Relaxed structures: TaTiO4

Biaxial strain was applied to TaTiO4 in the (100) plane. Positive strain is tensile. Indices refer to the conventional cell of the ordered crystal (Cmmm). On the tetragonal axes of the simpler crystal in which Ti and Ta aren't told apart, (100) is of the type {110}. The atoms and the rest of the lattice relaxed, so that the only stress is the imposed one.

TaTiO4 (Cmmm), -1.5% biaxial strain in the (100) plane, spin-polarized, relaxed in PBE (VASP):
{"group": "Cmmm", "cell": {"a": 6.712, "b": 6.715, "c": 2.977}, "sites": [["O", "4h", 0.2029, 0, 0.5], ["O", "4i", 0, 0.2993, 0], ["Ta", "2a", 0, 0, 0], ["Ti", "2c", 0, 0.5, 0.5]]}

TaTiO4 (Cmmm), -0.75% biaxial strain in the (100) plane, spin-polarized, relaxed in PBE (VASP):
{"group": "Cmmm", "cell": {"a": 6.696, "b": 6.763, "c": 3.0}, "sites": [["O", "4g", 0.1998, 0.5, 0], ["O", "4j", 0, 0.2012, 0.5], ["Ta", "2a", 0, 0, 0], ["Ti", "2c", 0, 0.5, 0.5]]}

TaTiO4 (Cmmm), +0.75% biaxial strain in the (100) plane, spin-polarized, relaxed in PBE (VASP):
{"group": "Cmmm", "cell": {"a": 6.659, "b": 6.865, "c": 3.045}, "sites": [["O", "4g", 0.1981, 0.5, 0], ["O", "4j", 0, 0.1976, 0.5], ["Ta", "2a", 0, 0, 0], ["Ti", "2c", 0, 0.5, 0.5]]}

TaTiO4 (Cmmm), +1.5% biaxial strain in the (100) plane, spin-polarized, relaxed in PBE (VASP):
{"group": "Cmmm", "cell": {"a": 6.641, "b": 6.916, "c": 3.068}, "sites": [["O", "4g", 0.1972, 0.5, 0], ["O", "4j", 0, 0.1955, 0.5], ["Ta", "2a", 0, 0, 0], ["Ti", "2c", 0, 0.5, 0.5]]}

TaTiO4 (Cmmm), +1.5% biaxial strain in the (100) plane, other dimensions held, spin-polarized, relaxed in PBE (VASP):
{"group": "Cmmm", "cell": {"a": 6.678, "b": 6.916, "c": 3.068}, "sites": [["O", "4g", 0.1978, 0.5, 0], ["O", "4j", 0, 0.1954, 0.5], ["Ta", "2a", 0, 0, 0], ["Ti", "2c", 0, 0.5, 0.5]]}
